Crystal record: Pd3Co2NiSi3 (Pm)

Pd3Co2NiSi3 was modelled from Pd3Pt2NiGe3 (Pm; itself made from Pd2Ge by substitution) by replacing Ge by Si, then replacing Pt by Co.

How was it computed?
Structure relaxed by PBEsol in the program VASP. Also run on that structure: LDA (Quantum ESPRESSO). Relaxed separately: the machine-learned potential SevenNet-l3i5.

Computing times, on virtual CPUs of a shared Intel Xeon server
Method | k-points | One run
PBEsol (VASP) | 6×9×6 | not given
LDA (Quantum ESPRESSO) | 6×9×6 | 9.2 min on 12 CPUs
SevenNet-l3i5 | n/a | under 1 s on 1 CPU
One run is the wall time to compute the 9-atom cell from scratch, at fixed geometry with those k-points, plus any analysis of its bands, orbitals and charges, which differs between methods.

Bulk Pd3Co2NiSi3 was computed with parallel spins. At its relaxed geometry under PBEsol, one antiparallel start ends within 15 meV per magnetic atom, so the true order is left open. A review of the runs doubts the spin moment per atom from LDA (Quantum ESPRESSO), as the run may have ended in a false, metastable or unconverged electronic or spin state.

Where are the atoms?
{"space_group": "Pm (No. 6)", "abc_angstrom": [5.96, 3.508, 6.068], "angles": [90, 118.27, 90], "sites": [["Ni", "1a", 0.0006, 0, 0.745], ["Si", "1a", 0.3327, 0, 0.6739], ["Si", "1a", 0.6969, 0, 0.3388], ["Si", "1b", 0.9836, 0.5, 0.0028], ["Pd", "1b", 0.3986, 0.5, 0.9872], ["Pd", "1b", 0.6106, 0.5, 0.6028], ["Pd", "1a", 0.2586, 0, 0.261], ["Co", "1b", 0.9742, 0.5, 0.3908], ["Co", "1a", 0.7441, 0, 0.9977]]}

What does the calculation predict?
Property | Method and value
Formation energy (eV/atom) | PBEsol gives −0.566, SevenNet-l3i5 gives −0.564
Spin moment per atom (μB) | PBEsol gives 0.09, LDA gives 0.01
Volume per atom (Å³) | PBEsol gives 12.41, SevenNet-l3i5 gives 12.87
Bulk modulus (GPa) | SevenNet-l3i5 gives 181

It has no band gap in PBEsol.

What is known of its stability?
At 0 K, SevenNet-l3i5 finds no imaginary vibration in a supercell of 72 atoms.